Relaxed structures: La3ZnN

Films of La3ZnN with (11-20) faces were cut to different thicknesses. Each has the bulk's composition, and bare surfaces. Indices refer to the conventional cell of the ordered crystal (R-3c). The in-plane lattice was held at the bulk's, and all atoms relaxed.

The (11-20) surface of La3ZnN (R-3c), 3.5 Å film, relaxed in r2SCAN:
10
Lattice="10.1112 -0.0231 0 -0.0426 7.1704 0 0 0 16.0454" pbc="T T F"
La 4.844 1.489 7.064
La 0.169 5.67 7.064
La 7.562 3.568 7.526
Zn 7.583 -0.017 7.569
N -0.021 3.585 8.023
N 5.034 3.574 8.023
Zn 2.528 -0.006 8.476
La 2.507 3.579 8.519
La 9.9 1.477 8.981
La 5.224 5.659 8.981

The (11-20) surface of La3ZnN (R-3c), 3.5 Å film, relaxed in PBEsol:
10
Lattice="9.9616 0.0031 0 -0.0236 7.0514 0 0 0 16.0454" pbc="T T F"
La 4.76 1.483 7.044
La 0.197 5.57 7.044
La 7.459 3.528 7.496
Zn 7.471 0.002 7.555
N -0.012 3.526 8.023
N 4.969 3.527 8.023
Zn 2.49 0.001 8.49
La 2.479 3.526 8.55
La 9.741 1.485 9.002
La 5.178 5.572 9.002

The (11-20) surface of La3ZnN (R-3c), 7.0 Å film, relaxed in r2SCAN:
20
Lattice="10.1112 -0.0231 0 -0.0426 7.1704 0 0 0 19.563" pbc="T T F"
La 5.041 1.204 6.882
La -0.028 5.955 6.882
N 5.038 3.041 8.109
N -0.025 4.118 8.109
La 2.507 3.579 8.236
La 7.562 3.568 8.244
Zn 2.528 -0.006 8.3
Zn 7.583 -0.017 8.281
La -0.005 1.714 9.129
La 5.019 5.445 9.129
La 5.04 1.86 10.435
La -0.027 5.299 10.435
La 2.528 -0.006 11.327
La 7.583 -0.017 11.319
Zn 2.507 3.579 11.263
Zn 7.562 3.568 11.282
N -0.003 0.533 11.454
N 5.016 6.626 11.454
La -0.006 2.37 12.681
La 5.019 4.789 12.681

The (11-20) surface of La3ZnN (R-3c), 7.0 Å film, relaxed in PBEsol:
20
Lattice="9.9616 0.0031 0 -0.0236 7.0514 0 0 0 19.563" pbc="T T F"
La 4.974 1.134 6.869
La -0.016 5.919 6.869
N 4.97 2.98 8.076
La 2.479 3.526 8.11
La 7.459 3.528 8.114
N -0.013 4.073 8.076
Zn 2.49 0.001 8.39
Zn 7.471 0.002 8.382
La -0.004 1.71 9.232
La 4.961 5.343 9.232
La 4.973 1.818 10.331
La -0.016 5.235 10.331
Zn 2.479 3.526 11.173
Zn 7.459 3.528 11.181
La 7.471 0.002 11.449
La 2.49 0.001 11.453
N -0.001 0.548 11.487
N 4.958 6.505 11.487
La -0.005 2.393 12.694
La 4.962 4.66 12.694

The (11-20) surface of La3ZnN (R-3c), 10.6 Å film, relaxed in r2SCAN:
30
Lattice="10.1112 -0.0231 0 -0.0426 7.1704 0 0 0 23.0807" pbc="T T F"
La 4.944 1.172 6.766
La 0.069 5.986 6.766
La 7.562 3.568 7.558
N 5.102 3.137 7.938
N 10.022 3.999 7.938
Zn 7.583 -0.017 8.11
Zn 2.528 -0.006 8.213
La 2.507 3.579 8.189
La 9.93 1.542 9.347
La 5.194 5.594 9.347
La 5.337 2.063 10.179
La 9.788 5.073 10.179
La 2.528 -0.006 11.229
Zn 2.507 3.579 11.32
N 0 0 11.54
N 5.056 -0.012 11.54
Zn 7.562 3.568 11.761
La 7.583 -0.017 11.851
La 0.281 2.074 12.902
La 4.732 5.085 12.902
La 4.875 1.554 13.734
La 0.139 5.605 13.734
Zn 7.583 -0.017 14.868
La 7.562 3.568 14.892
Zn 2.528 -0.006 14.971
N 0.047 3.148 15.143
N 4.967 4.011 15.143
La 2.507 3.579 15.522
La 10 1.161 16.314
La 5.124 5.975 16.314

The (11-20) surface of La3ZnN (R-3c), 10.6 Å film, relaxed in PBEsol:
30
Lattice="9.9616 0.0031 0 -0.0236 7.0514 0 0 0 23.0807" pbc="T T F"
La 4.922 1.098 6.819
La 0.035 5.955 6.819
La 7.459 3.528 7.729
N 5.001 3.047 7.925
N 9.917 4.009 7.925
La 2.479 3.526 8.115
Zn 2.49 0.001 8.331
Zn 7.471 0.002 8.29
La 9.883 1.563 9.461
La 5.035 5.493 9.461
La 5.156 2.047 10.181
La 9.763 5.009 10.181
La 2.49 0.001 11.408
Zn 2.479 3.526 11.358
N 0 0 11.54
N 4.981 0.002 11.54
La 7.471 0.002 11.673
Zn 7.459 3.528 11.722
La 0.175 2.046 12.9
La 4.782 5.007 12.9
La 4.903 1.561 13.62
La 0.055 5.492 13.62
Zn 7.471 0.002 14.75
Zn 2.49 0.001 14.79
La 7.459 3.528 14.966
N 0.021 3.045 15.156
N 4.937 4.008 15.156
La 2.479 3.526 15.351
La 9.903 1.099 16.262
La 5.016 5.957 16.262

The (11-20) surface of La3ZnN (R-3c), 14.1 Å film, relaxed in r2SCAN:
40
Lattice="10.1112 -0.0231 0 -0.0426 7.1704 0 0 0 26.5984" pbc="T T F"
La 4.977 1.109 6.732
La 0.036 6.049 6.732
La 7.562 3.568 7.55
N 5.093 3.072 7.897
N 10.032 4.064 7.897
La 2.507 3.579 8.06
Zn 2.528 -0.006 8.16
Zn 7.583 -0.017 8.167
La 9.876 1.605 9.416
La 5.248 5.531 9.416
La 5.287 1.987 10.121
La 9.837 5.148 10.121
La 2.528 -0.006 11.144
Zn 2.507 3.579 11.195
N 10.106 0.154 11.515
Zn 7.562 3.568 11.497
N 5.019 6.982 11.515
La 7.583 -0.017 11.944
La 0.302 2.263 12.902
La 4.711 4.895 12.902
La 4.733 1.31 13.697
La 0.28 5.849 13.697
La 7.562 3.568 14.654
Zn 7.583 -0.017 15.101
N 5.04 3.396 15.084
N 10.084 3.739 15.084
Zn 2.528 -0.006 15.403
La 2.507 3.579 15.454
La 9.859 1.563 16.478
La 5.266 5.573 16.478
La 5.269 1.946 17.183
La 9.855 5.19 17.183
Zn 2.507 3.579 18.439
Zn 7.562 3.568 18.431
La 2.528 -0.006 18.538
N 10.053 0.479 18.702
N 5.071 6.657 18.702
La 7.583 -0.017 19.049
La 0.057 2.464 19.866
La 4.956 4.695 19.866

The (11-20) surface of La3ZnN (R-3c), 14.1 Å film, relaxed in PBEsol:
40
Lattice="9.9616 0.0031 0 -0.0236 7.0514 0 0 0 26.5984" pbc="T T F"
La 4.95 1.067 6.817
La 0.008 5.986 6.817
La 7.459 3.528 7.706
N 5.001 3 7.942
N 9.918 4.056 7.942
La 2.479 3.526 8.073
Zn 2.49 0.001 8.293
Zn 7.471 0.002 8.362
La 9.786 1.646 9.511
La 5.133 5.41 9.511
La 5.148 1.951 10.176
La 9.771 5.105 10.176
Zn 2.479 3.526 11.221
La 2.49 0.001 11.28
N 9.949 0.2 11.542
Zn 7.459 3.528 11.491
N 4.97 6.856 11.542
La 7.471 0.002 11.899
La 0.256 2.256 12.923
La 4.701 4.797 12.923
La 4.713 1.271 13.675
La 0.245 5.782 13.675
La 7.459 3.528 14.699
Zn 7.471 0.002 15.108
N 4.982 3.331 15.057
N 9.937 3.725 15.057
La 2.479 3.526 15.319
Zn 2.49 0.001 15.377
La 9.783 1.58 16.423
La 5.136 5.476 16.423
La 5.145 1.884 17.088
La 9.774 5.172 17.088
Zn 7.459 3.528 18.237
Zn 2.479 3.526 18.305
La 2.49 0.001 18.525
N 9.93 0.53 18.656
N 4.989 6.526 18.656
La 7.471 0.002 18.892
La 0.019 2.461 19.781
La 4.938 4.592 19.781
